Relaxed structures: WVO4

A uniaxial stress strained WVO4 along [100]. Positive strain is tensile. Indices refer to the conventional cell of the ordered crystal (Cmmm). On the tetragonal axes of the simpler crystal in which V and W aren't told apart, [100] is of the type <110>. The atoms and the rest of the lattice relaxed, so that the only stress is the imposed one.

WVO4 (Cmmm), -2.4% uniaxial strain along [100], spin-polarized, relaxed in PBE (VASP):
{"group": "Cmmm", "cell": {"a": 6.485, "b": 6.839, "c": 2.901}, "sites": [["O", "4g", 0.2045, 0.5, 0], ["O", "4j", 0, 0.2074, 0.5], ["V", "2c", 0, 0.5, 0.5], ["W", "2a", 0, 0, 0]]}

WVO4 (Cmmm), -1.2% uniaxial strain along [100], spin-polarized, relaxed in PBE (VASP):
{"group": "Cmmm", "cell": {"a": 6.565, "b": 6.847, "c": 2.88}, "sites": [["O", "4g", 0.2062, 0.5, 0], ["O", "4j", 0, 0.2083, 0.5], ["V", "2c", 0, 0.5, 0.5], ["W", "2a", 0, 0, 0]]}

WVO4 (Cmmm), +1.2% uniaxial strain along [100], spin-polarized, relaxed in PBE (VASP):
{"group": "Cmmm", "cell": {"a": 6.724, "b": 6.856, "c": 2.847}, "sites": [["O", "4g", 0.2093, 0.5, 0], ["O", "4j", 0, 0.2098, 0.5], ["V", "2c", 0, 0.5, 0.5], ["W", "2a", 0, 0, 0]]}

WVO4 (Cmmm), +2.4% uniaxial strain along [100], spin-polarized, relaxed in PBE (VASP):
{"group": "Cmmm", "cell": {"a": 6.804, "b": 6.857, "c": 2.834}, "sites": [["O", "4g", 0.2107, 0.5, 0], ["O", "4j", 0, 0.2104, 0.5], ["V", "2c", 0, 0.5, 0.5], ["W", "2a", 0, 0, 0]]}

WVO4 (Cmmm), +2.4% uniaxial strain along [100], other dimensions held, spin-polarized, relaxed in PBE (VASP):
{"group": "Cmmm", "cell": {"a": 6.804, "b": 6.853, "c": 2.862}, "sites": [["O", "4g", 0.2106, 0.5, 0], ["O", "4j", 0, 0.2089, 0.5], ["V", "2c", 0, 0.5, 0.5], ["W", "2a", 0, 0, 0]]}
